Triclinic Ga2AsPSe6Te2 from first principles

Ga2AsPSe6Te2 was modelled from GaPSe3Te (P1) by replacing 50% of the P by As in an ordered pattern.

Structure relaxed by PBEsol in our DFT code. Also run on that structure: the hybrid HSE06 (VASP) and the hybrid r2SCANh+SOC (our DFT code).

Computing times, on virtual CPUs of a shared Intel Xeon server
Method | k-points | One run
PBEsol (our DFT code) | 4×4×3 | 3.2 min on 1 CPU
HLE17 (VASP) | 4×4×3 | not given
HSE06 (VASP) | 2×2×2 | not given
r2SCANh+SOC (our DFT code) | 2×2×2 | 3.2 min on 8 CPUs
One run is the wall time to compute the 12-atom cell from scratch, at fixed geometry with those k-points, plus any analysis of its bands, orbitals and charges, which differs between methods.

The formation energy's elemental references include orthorhombic P. r2SCANh is a global hybrid on r2SCAN.

Triclinic, P1 (No. 1), with a = 6.391 Å, b = 6.692 Å, c = 7.828 Å, α = 93.0°, β = 92.4°, γ = 104.3°
As (0.014, 0.512, 0.265)
P (0.499, 0.003, 0.761)
Ga (0.997, 0.001, 0.991), (0.512, 0.496, 0.490)
Se (0.404, 0.652, 0.757), (0.906, 0.142, 0.263), (0.898, 0.604, 0.535), (0.390, 0.098, 0.015), (0.396, 0.610, 0.223), (0.854, 0.119, 0.735)
Te (0.291, 0.104, 0.511), (0.782, 0.608, 0.003)

Band gap (eV): PBEsol gives 0.54, HSE06 gives 1.15, r2SCANh+SOC gives 1.14
Formation energy (eV/atom): PBEsol gives −0.157
Volume per atom (Å³): PBEsol gives 26.95
Bulk modulus (GPa): PBEsol gives 23

In PBEsol the gap is indirect; the valence edge is mainly Se p and Te p; the conduction edge is mainly Se p and Te p. The machine-learned potential PET-MAD-S 1.6 disagrees on the volume per atom, giving 28.91 Å³. Local-orbital LDA in the program SIESTA has no result, as it relaxes the crystal to another structure. r2SCAN in our DFT code has no result, as it relaxes the crystal to another structure.

At 0 K, PBEsol finds no imaginary vibration at the zone centre.